Crystal record: VAu6Ni (P4/mmm)

This crystal was modelled from VAu6Cu (P4/mmm) by replacing Cu by Ni.

Method
GPAW relaxed the cell in PBEsol, with GPAW's PBE PAW data sets, plane waves to 600 eV, Gaussian smearing of 0.1 eV. A copy was also relaxed with the machine-learned potential MACE-MPA-0.

Computing times, on virtual CPUs of a shared Intel Xeon server
Method | k-points | One run
PBEsol (GPAW) | 5×5×5 | 9.7 min on 8 CPUs
MACE-MPA-0 | n/a | under 1 s on 1 CPU
PBEsol+DMFT (w2dynamics) | 8×8×4 | not given
One run is the wall time to compute the 16-atom cell from scratch, at fixed geometry with those k-points, plus any analysis of its bands, orbitals and charges, which differs between methods. DMFT's k-points and times are for primitive cells, which can have fewer atoms, and one run covers its bands and all the iterations of its loop.

The density of states is a broadened average over interpolated bands, and can be 20% or more from the value at the Fermi level itself. Bulk VAu6Ni was computed with one antiparallel order, which can lower its symmetry. At its relaxed geometry under PBEsol, the parallel order ends about 45 meV per magnetic atom higher, and no other order was tried.

Properties
Method | Formation energy (eV/atom) | Volume per atom (Å³) | Bulk modulus (GPa) | Density of states within 0.4 eV of E_F (states/eV per atom)
PBEsol | 0.090 | 16.20 | n/a | 0.98
MACE-MPA-0 | 0.098 | 16.87 | 130 | n/a

It has no band gap in PBEsol, and the states at the Fermi level are mainly V d and Au d. Dynamical mean-field theory (PBEsol+DMFT in w2dynamics; U = 8.5 eV and J = 0.93 eV on Ni d; U = 4.9 eV and J = 0.64 eV on V d) describes the paramagnet at 600 K. Such results depend on U and J. The paramagnet is a metal whose carriers scatter strongly off the large moments of V, so no mass enhancement is given. It has unscreened d moments of up to 3.3 μB.

Stability
At 0 K, MACE-MPA-0 finds no imaginary vibration in a supercell of 64 atoms. In PBEsol it is unstable against its elements.

Structure
{"space_group": "P4/mmm (No. 123)", "abc_angstrom": [4.005, 4.005, 8.076], "angles": [90, 90, 90], "sites": [["V", "1a", 0, 0, 0], ["Ni", "1b", 0, 0, 0.5], ["Au", "1c", 0.5, 0.5, 0], ["Au", "1d", 0.5, 0.5, 0.5], ["Au", "4i", 0, 0.5, 0.2544]]}